Monoclinic Ba4Sb3AsO14 from first principles

Ba4Sb3AsO14 was modelled from Sr2Sb2O7 (Imma) by replacing Sr by Ba, then replacing 25% of the Sb by As in an ordered pattern.

r2SCAN: meta-GGA DFT, gave the structure
HSE06: hybrid DFT, at the r2SCAN geometry
PBEsol: plane-wave DFT, relaxed for itself

Computing times, on virtual CPUs of a shared AMD EPYC server
Method | k-points | One run
r2SCAN | 4×4×4 | 1.9 min on 1 CPU
PBEsol | 4×4×4 | 71 s on 1 CPU
r2SCAN+D3(BJ) | 4×4×4 | 70 s on 1 CPU
HSE06 | 2×2×2 | 73 s on 1 CPU
DD-RSH-CAM | 2×2×2 | 1.7 min on 1 CPU
One run is the wall time to compute the 22-atom cell from scratch, at fixed geometry with those k-points, plus any analysis of its bands, orbitals and charges, which differs between methods. One run of DD-RSH-CAM leaves out the run for its permittivity.

Spin-orbit coupling is left out of the properties listed below, though the crystal holds Sb.

data_Ba4Sb3AsO14
_symmetry_space_group_name_H-M 'C2/m'
_symmetry_Int_Tables_number 12
_cell_length_a 13.053
_cell_length_b 7.627
_cell_length_c 7.895
_cell_angle_alpha 90
_cell_angle_beta 126.45
_cell_angle_gamma 90
loop_
_atom_site_label
_atom_site_fract_x
_atom_site_fract_y
_atom_site_fract_z
O1 0.2477 0 0.0988
O2 0.5762 0 0.2696
O3 0.0909 0 0.382
O4 0.1183 0.3109 0.0461
O5 0.3814 0.303 0.3049
Ba1 0 0.5 0.5
Ba2 0 0 0
Ba3 0.25 0.25 0.5
As1 0 0.5 0
Sb1 0 0 0.5
Sb2 0.25 0.25 0

Ba has 8 O at 2.50 to 2.95 Å; Sb has 6 O at 1.89 to 2.07 Å; As has 6 O at 1.73 to 1.98 Å.

Property | r2SCAN | HSE06 | PBEsol
Band gap (eV) | 1.65 | 2.67 | 1.04
Formation energy (eV/atom) | −2.169 | n/a | −2.051
Volume per atom (Å³) | 14.37 | n/a | 14.30
Mean static permittivity | 23.0 | n/a | 21.3
Bulk modulus (GPa) | n/a | n/a | 134
Harmonic-mean electron mass (m_e) | 0.342 | n/a | 0.322

In r2SCAN the gap is indirect; the valence edge is mainly O p. The hybrid DD-RSH-CAM in a DFT program disagrees on the band gap, giving 4.13 eV.

At 0 K, r2SCAN finds no imaginary vibration at the zone centre.